Crystal record: BaSrSi4 (F-43m)

BaSrSi4 was built from BaSrAl4 (F-43m) by replacing Al by Si.

r2SCAN: meta-GGA DFT (our DFT code), gave the structure
HSE06: hybrid DFT (our DFT code), relaxed for itself
PBEsol: plane-wave DFT (our DFT code), relaxed for itself
MACE-MPA-0: machine-learned potential, relaxed for itself

Computing times, on virtual CPUs of a shared Intel Xeon server
Method | k-points | One run
r2SCAN (our DFT code) | 8×8×8 | 44 s on 1 CPU
PBEsol (our DFT code) | 8×8×8 | 28 s on 1 CPU
r2SCAN+D3(BJ) (GPAW) | 8×8×8 | not given
MS-PBEl (VASP) | 8×8×8 | not given
HSE06 (our DFT code) | 8×8×8 | 53 s on 6 CPUs
MACE-MPA-0 | n/a | under 1 s on 1 CPU
One run is the wall time to compute the 6-atom cell from scratch, at fixed geometry with those k-points, plus any analysis of its bands, orbitals and charges, which differs between methods.

Property | Method and value
Band gap (eV) | r2SCAN gives 0.46, HSE06 gives 0.57, PBEsol gives 0.00
Formation energy (eV/atom) | r2SCAN gives −0.231, HSE06 gives −0.185, PBEsol gives −0.276, MACE-MPA-0 gives −0.155
Volume per atom (Å³) | r2SCAN gives 24.64, HSE06 gives 24.30, PBEsol gives 22.49, MACE-MPA-0 gives 23.30
Bulk modulus (GPa) | HSE06 gives 31, PBEsol gives 33
Harmonic-mean electron mass (m_e) | r2SCAN gives 0.192, HSE06 gives 0.182
Harmonic-mean hole mass (m_e) | r2SCAN gives 0.29, HSE06 gives 0.27
Shear modulus (GPa) | HSE06 gives 21, PBEsol gives 27
Debye temperature from elasticity (K) | HSE06 gives 268, PBEsol gives 296

In r2SCAN the valence edge is mainly Si p and Si s; the conduction edge is mainly Si p and Ba d.

At 0 K, PBEsol finds no imaginary vibration at the zone centre, though MACE-MPA-0 finds it unstable against strain.

data_BaSrSi4
_symmetry_space_group_name_H-M 'F-43m'
_symmetry_Int_Tables_number 216
_cell_length_a 8.394
_cell_length_b 8.394
_cell_length_c 8.394
_cell_angle_alpha 90
_cell_angle_beta 90
_cell_angle_gamma 90
loop_
_atom_site_label
_atom_site_fract_x
_atom_site_fract_y
_atom_site_fract_z
Si1 0.147 0.147 0.647
Sr1 0.25 0.25 0.25
Ba1 0 0 0